Relaxed structures: Mg5Hf3

Films of Mg5Hf3 with (110) faces were cut to different thicknesses. Each has the bulk's composition, and bare surfaces. Indices refer to the conventional cell of the ordered crystal (P4/mmm). On the cubic axes of the simpler crystal in which Mg and Hf aren't told apart, (110) is of the type {100}. The in-plane lattice was held at the bulk's, and all atoms relaxed.

Mg5Hf3 (P4/mmm), relaxed in PBEsol (VASP):
{"group": "P4/mmm", "cell": {"a": 3.094, "c": 18.296}, "sites": [["Hf", "1b", 0, 0, 0.5], ["Hf", "2h", 0.5, 0.5, 0.3819], ["Mg", "1a", 0, 0, 0], ["Mg", "2g", 0, 0, 0.2529], ["Mg", "2h", 0.5, 0.5, 0.1257]]}

The (110) surface of Mg5Hf3 (P4/mmm), 4.4 Å film, relaxed in r2SCAN (VASP):
16
Lattice="18.0583 0 0 0 4.4279 0 0 0 15.1903" pbc="T T F"
Mg 2.262 0 6.515
Mg 15.796 0 6.515
Hf 6.844 0 6.625
Hf 11.214 0 6.625
Mg 0 2.214 6.557
Mg 4.567 2.214 6.581
Hf 9.029 2.214 6.638
Mg 13.491 2.214 6.581
Mg 0 0 8.633
Mg 4.567 0 8.609
Hf 9.029 0 8.552
Mg 13.491 0 8.609
Hf 6.844 2.214 8.566
Hf 11.214 2.214 8.566
Mg 2.262 2.214 8.675
Mg 15.796 2.214 8.675

The (110) surface of Mg5Hf3 (P4/mmm), 4.4 Å film, relaxed in PBEsol (VASP):
16
Lattice="18.2984 0 0 0 4.3758 0 0 0 15.1903" pbc="T T F"
Mg 2.327 0 6.509
Mg 15.971 0 6.509
Mg 0 2.188 6.536
Hf 6.995 0 6.628
Hf 11.304 0 6.628
Mg 4.694 2.188 6.568
Hf 9.149 2.188 6.635
Mg 13.604 2.188 6.568
Mg 4.694 0 8.623
Hf 9.149 0 8.555
Mg 13.604 0 8.623
Hf 6.995 2.188 8.562
Hf 11.304 2.188 8.562
Mg 0 0 8.654
Mg 2.327 2.188 8.681
Mg 15.971 2.188 8.681

The (110) surface of Mg5Hf3 (P4/mmm), 6.6 Å film, relaxed in r2SCAN (VASP):
24
Lattice="18.0583 0 0 0 4.4279 0 0 0 17.3806" pbc="T T F"
Mg 2.298 0 6.474
Mg 15.76 0 6.474
Mg 0 2.214 6.477
Mg 4.543 2.214 6.508
Mg 13.516 2.214 6.508
Hf 6.862 0 6.612
Hf 11.197 0 6.612
Hf 9.029 2.214 6.657
Mg 0 0 8.69
Mg 4.498 0 8.69
Hf 9.029 0 8.69
Mg 13.561 0 8.69
Mg 2.206 2.214 8.69
Hf 6.824 2.214 8.69
Hf 11.234 2.214 8.69
Mg 15.852 2.214 8.69
Hf 9.029 2.214 10.723
Hf 6.862 0 10.768
Hf 11.197 0 10.768
Mg 2.298 0 10.907
Mg 15.76 0 10.907
Mg 0 2.214 10.904
Mg 4.543 2.214 10.872
Mg 13.516 2.214 10.872

The (110) surface of Mg5Hf3 (P4/mmm), 6.6 Å film, relaxed in PBEsol (VASP):
24
Lattice="18.2984 0 0 0 4.3758 0 0 0 17.3806" pbc="T T F"
Mg 2.346 0 6.497
Mg 15.952 0 6.497
Mg 0 2.188 6.499
Mg 4.662 2.188 6.512
Mg 13.637 2.188 6.512
Hf 6.993 0 6.645
Hf 11.305 0 6.645
Hf 9.149 2.188 6.684
Mg 0 0 8.69
Mg 4.601 0 8.69
Hf 9.149 0 8.69
Mg 13.697 0 8.69
Mg 2.27 2.188 8.69
Hf 6.94 2.188 8.69
Hf 11.358 2.188 8.69
Mg 16.028 2.188 8.69
Hf 6.993 0 10.735
Hf 11.305 0 10.735
Hf 9.149 2.188 10.697
Mg 2.346 0 10.884
Mg 15.952 0 10.884
Mg 0 2.188 10.881
Mg 4.662 2.188 10.869
Mg 13.637 2.188 10.869

The (110) surface of Mg5Hf3 (P4/mmm), 8.8 Å film, relaxed in r2SCAN (VASP):
32
Lattice="18.0583 0 0 0 4.4279 0 0 0 19.5708" pbc="T T F"
Mg 2.267 0 6.41
Mg 15.791 0 6.41
Mg 0 2.214 6.409
Mg 4.529 2.214 6.473
Mg 13.529 2.214 6.473
Hf 6.829 0 6.607
Hf 11.229 0 6.607
Hf 9.029 2.214 6.68
Mg 0 0 8.648
Mg 4.465 0 8.649
Mg 13.593 0 8.649
Hf 9.029 0 8.68
Mg 2.212 2.214 8.666
Hf 6.81 2.214 8.652
Hf 11.248 2.214 8.652
Mg 15.846 2.214 8.666
Mg 2.212 0 10.905
Hf 6.81 0 10.919
Hf 11.248 0 10.919
Mg 15.846 0 10.905
Mg 0 2.214 10.923
Mg 4.465 2.214 10.922
Hf 9.029 2.214 10.891
Mg 13.593 2.214 10.922
Hf 9.029 0 12.891
Hf 6.829 2.214 12.964
Hf 11.229 2.214 12.964
Mg 4.529 0 13.098
Mg 13.529 0 13.098
Mg 0 0 13.161
Mg 2.267 2.214 13.161
Mg 15.791 2.214 13.161

The (110) surface of Mg5Hf3 (P4/mmm), 8.8 Å film, relaxed in PBEsol (VASP):
32
Lattice="18.2984 0 0 0 4.3758 0 0 0 19.5708" pbc="T T F"
Mg 2.349 0 6.443
Mg 15.949 0 6.443
Mg 0 2.188 6.449
Mg 4.676 2.188 6.475
Mg 13.622 2.188 6.475
Hf 6.989 0 6.63
Hf 11.31 0 6.63
Hf 9.149 2.188 6.715
Mg 0 0 8.669
Mg 4.603 0 8.655
Hf 9.149 0 8.7
Mg 13.696 0 8.655
Mg 2.292 2.188 8.678
Hf 6.945 2.188 8.658
Hf 11.353 2.188 8.658
Mg 16.006 2.188 8.678
Mg 2.292 0 10.893
Hf 6.945 0 10.912
Hf 11.353 0 10.912
Mg 16.006 0 10.893
Mg 0 2.188 10.902
Mg 4.603 2.188 10.916
Hf 9.149 2.188 10.871
Mg 13.696 2.188 10.916
Hf 9.149 0 12.856
Hf 6.989 2.188 12.941
Hf 11.31 2.188 12.941
Mg 0 0 13.122
Mg 4.676 0 13.096
Mg 13.622 0 13.096
Mg 2.349 2.188 13.127
Mg 15.949 2.188 13.127

The (110) surface of Mg5Hf3 (P4/mmm), 11.0 Å film, relaxed in r2SCAN (VASP):
40
Lattice="18.0583 0 0 0 4.4279 0 0 0 21.7611" pbc="T T F"
Mg 2.289 0 6.365
Mg 15.769 0 6.365
Mg 0 2.214 6.363
Mg 4.567 2.214 6.438
Mg 13.491 2.214 6.438
Hf 6.874 0 6.609
Hf 11.184 0 6.609
Hf 9.029 2.214 6.71
Mg 0 0 8.6
Mg 4.476 0 8.635
Mg 13.582 0 8.635
Mg 2.199 2.214 8.611
Mg 15.859 2.214 8.611
Hf 9.029 0 8.718
Hf 6.815 2.214 8.676
Hf 11.243 2.214 8.676
Mg 2.238 0 10.881
Hf 6.791 0 10.881
Hf 11.268 0 10.881
Mg 15.821 0 10.881
Mg 0 2.214 10.881
Mg 4.446 2.214 10.881
Hf 9.029 2.214 10.881
Mg 13.612 2.214 10.881
Hf 9.029 0 13.043
Mg 4.476 0 13.127
Mg 13.582 0 13.127
Hf 6.815 2.214 13.086
Hf 11.243 2.214 13.086
Mg 0 0 13.161
Mg 2.199 2.214 13.15
Mg 15.859 2.214 13.15
Hf 9.029 2.214 15.051
Hf 6.874 0 15.152
Hf 11.184 0 15.152
Mg 4.567 2.214 15.323
Mg 13.491 2.214 15.323
Mg 2.289 0 15.396
Mg 15.769 0 15.396
Mg 0 2.214 15.399

The (110) surface of Mg5Hf3 (P4/mmm), 11.0 Å film, relaxed in PBEsol (VASP):
40
Lattice="18.2984 0 0 0 4.3758 0 0 0 21.7611" pbc="T T F"
Mg 2.346 0 6.458
Mg 15.952 0 6.458
Mg 0 2.188 6.475
Mg 4.69 2.188 6.482
Mg 13.609 2.188 6.482
Hf 7.002 0 6.649
Hf 11.296 0 6.649
Hf 9.149 2.188 6.72
Mg 0 0 8.665
Mg 4.611 0 8.671
Hf 9.149 0 8.717
Mg 13.687 0 8.671
Mg 2.273 2.188 8.668
Hf 6.96 2.188 8.689
Hf 11.338 2.188 8.689
Mg 16.025 2.188 8.668
Mg 2.311 0 10.881
Hf 6.949 0 10.881
Hf 11.35 0 10.881
Mg 15.987 0 10.881
Mg 0 2.188 10.881
Mg 4.592 2.188 10.881
Hf 9.149 2.188 10.881
Mg 13.706 2.188 10.881
Hf 9.149 0 13.044
Mg 0 0 13.096
Mg 4.611 0 13.09
Mg 13.687 0 13.09
Mg 2.273 2.188 13.094
Hf 6.96 2.188 13.072
Hf 11.338 2.188 13.072
Mg 16.025 2.188 13.094
Hf 9.149 2.188 15.041
Hf 7.002 0 15.112
Hf 11.296 0 15.112
Mg 2.346 0 15.303
Mg 15.952 0 15.303
Mg 0 2.188 15.286
Mg 4.69 2.188 15.279
Mg 13.609 2.188 15.279
